In4GaP2Sb3 (C2)

The starting structure is that of InSb (I-4m2), with 2/5 of the Sb replaced by P and 1/5 of the In replaced by Ga in one ordered arrangement.

Structure relaxed by PBEsol in the program VASP. Relaxed separately: the machine-learned potential PET-OMat-S and r2SCAN (VASP).

Computing times, on virtual CPUs of a shared Intel Xeon server
Method | k-points | One run
PBEsol (VASP) | 10×8×10 | 3.1 min on 16 CPUs
r2SCAN (VASP) | 10×8×10 | 6.5 min on 16 CPUs
PET-OMat-S | n/a | under 1 s on 1 CPU
One run is the wall time to compute the 10-atom cell from scratch, at fixed geometry with those k-points, plus any analysis of its bands, orbitals and charges, which differs between methods.

A machine-learned potential finds that this structure, once disturbed, distorts and gains at least 47 meV per atom. The formation energy's elemental references include orthorhombic P. The density of states is a broadened average over interpolated bands, and can be 20% or more from the value at the Fermi level itself.

The crystal is monoclinic (C2). Its primitive cell in JSON:
{"lattice_angstrom": [[3.0967, 0.0, -0.0071], [-1.5573, 0.0, 3.8546], [1.5483, -19.5178, -0.0036]], "species": ["P", "P", "Ga", "In", "In", "In", "In", "Sb", "Sb", "Sb"], "fractional": [[0.1971, 0.0, 0.6059], [0.6049, 0.0, 0.7901], [0.3464, 0.5, 0.3073], [0.9503, 0.5, 0.0995], [0.7414, 0.5, 0.5171], [0.1512, 0.5, 0.6976], [0.561, 0.5, 0.8779], [0.005, 0.0, 0.99], [0.394, 0.0, 0.2119], [0.7987, 0.0, 0.4026]]}

Property | Method and value
Formation energy (eV/atom) | PBEsol gives 0.065, PET-OMat-S gives 0.088
Volume per atom (Å³) | PBEsol gives 23.28, PET-OMat-S gives 24.59, r2SCAN gives 23.98
Bulk modulus (GPa) | PET-OMat-S gives 55
Density of states at E_F (states/eV per atom) | PBEsol gives 0.41, r2SCAN gives 0.39

It has no band gap in PBEsol.

At 0 K, PET-OMat-S finds it unstable, with imaginary vibration in a supercell of 80 atoms (down to 162i cm⁻¹). In PBEsol it is unstable against its elements.